Relaxed structures: RuCuAl4

One point defect at a time was put into RuCuAl4: Cu vacancy; Ru-on-Cu antisite; H interstitial. The perfect cell has 24 atoms. Its lattice was held, and the atoms relaxed.

A neutral Cu vacancy in RuCuAl4 (R-3m), 24-atom cell, relaxed in PBEsol (VASP):
{"group": "R-3m", "cell": {"a": 8.151, "c": 20.296}, "sites": [["Al", "6c", 0, 0, 0.1244], ["Al", "6c", 0, 0, 0.375], ["Al", "18h", 0.0001, 0.5, 0.374], ["Al", "18h", 0.0006, 0.5003, 0.1249], ["Cu", "9d", 0, 0.5, 0.5], ["Ru", "3a", 0, 0, 0], ["Ru", "9e", 0, 0.5, 0]]}

A neutral Ru-on-Cu antisite in RuCuAl4 (R-3m), 24-atom cell, relaxed in PBEsol (VASP):
{"group": "R-3m", "cell": {"a": 8.151, "c": 20.296}, "sites": [["Al", "6c", 0, 0, 0.1245], ["Al", "6c", 0, 0, 0.376], ["Al", "18h", 0.0004, 0.5002, 0.6256], ["Al", "18h", 0.0007, 0.5003, 0.1241], ["Cu", "9d", 0, 0.5, 0.5], ["Ru", "3a", 0, 0, 0], ["Ru", "3b", 0, 0, 0.5], ["Ru", "9e", 0, 0.5, 0]]}

A neutral H interstitial in RuCuAl4 (R-3m), 24-atom cell, relaxed in PBEsol (VASP):
25
Lattice="-7.0591 -4.0756 0.0235 -7.0591 4.0756 0.0235 2.3305 4.0756 -6.7732" pbc="T T T"
Cu -4.741 2.081 -6.74
Cu -8.267 4.125 -6.687
Cu -1.23 4.122 -6.724
Cu -4.73 6.142 -6.713
Al -5.901 0.067 -5.948
Al -2.395 2.082 -5.873
Al -5.909 4.111 -5.861
Al -9.443 2.084 -5.844
H 0.489 2.973 -4.481
Al -4.762 2.03 -4.211
Al -8.354 0.036 -4.131
Al -11.752 1.998 -4.12
Al -8.254 4.133 -4.146
Ru -5.95 -0.034 -3.384
Ru -9.424 2.101 -3.303
Ru -2.436 2.057 -3.334
Ru -5.897 4.056 -3.322
Al -3.587 0.019 -2.489
Al -10.604 0.052 -2.455
Al -7.082 2.037 -2.477
Al -0.064 2.006 -2.503
Al -9.453 -1.992 -0.782
Al -12.942 0.022 -0.771
Al -5.907 0.027 -0.81
Al -9.424 2.087 -0.768
